Relaxed structures: GdCuO3

In GdCuO3, one Cu atom in 8 was replaced by Zn or Cd. All runs used one cell of 40 atoms, in which the atoms and the lattice relaxed.

Zn substituting for Cu in GdCuO3 (R-3c), 1 in 8, spin-polarized, relaxed in PBEsol:
{"group": "R-3", "cell": {"a": 10.901, "c": 12.57}, "sites": [["Cu", "3a", 0, 0, 0], ["Cu", "9d", 0, 0.5, 0.5], ["Cu", "9e", 0, 0.5, 0], ["Gd", "6c", 0, 0, 0.2415], ["Gd", "18f", 0.0033, 0.5004, 0.2514], ["O", "18f", 0.0049, 0.2942, 0.7489], ["O", "18f", 0.0057, 0.7954, 0.7451], ["O", "18f", 0.0386, 0.1626, 0.9138], ["O", "18f", 0.0502, 0.871, 0.4211], ["Zn", "3b", 0, 0, 0.5]]}

Zn substituting for Cu in GdCuO3 (R-3c), 1 in 8, spin-polarized, relaxed in r2SCAN (doubtful):
{"group": "R-3", "cell": {"a": 10.907, "c": 12.684}, "sites": [["Cu", "3a", 0, 0, 0], ["Cu", "9d", 0, 0.5, 0.5], ["Cu", "9e", 0, 0.5, 0], ["Gd", "6c", 0, 0, 0.2462], ["Gd", "18f", 0.0012, 0.4996, 0.25], ["O", "18f", 0.0005, 0.2912, 0.7505], ["O", "18f", 0.0025, 0.7927, 0.7476], ["O", "18f", 0.0421, 0.1653, 0.9154], ["O", "18f", 0.0469, 0.8723, 0.4178], ["Zn", "3b", 0, 0, 0.5]]}

Cd substituting for Cu in GdCuO3 (R-3c), 1 in 8, spin-polarized, relaxed in PBEsol:
{"group": "R-3", "cell": {"a": 11.029, "c": 12.692}, "sites": [["Cd", "3a", 0, 0, 0], ["Cu", "3b", 0, 0, 0.5], ["Cu", "9d", 0, 0.5, 0.5], ["Cu", "9e", 0, 0.5, 0], ["Gd", "6c", 0, 0, 0.2687], ["Gd", "18f", 0.0006, 0.499, 0.7555], ["O", "18f", 0.0087, 0.8028, 0.2358], ["O", "18f", 0.0157, 0.3006, 0.2454], ["O", "18f", 0.0377, 0.1606, 0.4123], ["O", "18f", 0.0551, 0.8537, 0.9305]]}

Cd substituting for Cu in GdCuO3 (R-3c), 1 in 8, spin-polarized, relaxed in r2SCAN (doubtful):
{"group": "R-3", "cell": {"a": 11.037, "c": 12.786}, "sites": [["Cd", "3a", 0, 0, 0], ["Cu", "3b", 0, 0, 0.5], ["Cu", "9d", 0, 0.5, 0.5], ["Cu", "9e", 0, 0.5, 0], ["Gd", "6c", 0, 0, 0.2667], ["Gd", "18f", 0.001, 0.4994, 0.7533], ["O", "18f", 0.007, 0.2948, 0.2475], ["O", "18f", 0.0091, 0.8018, 0.2394], ["O", "18f", 0.0402, 0.1625, 0.4137], ["O", "18f", 0.0524, 0.8556, 0.9274]]}
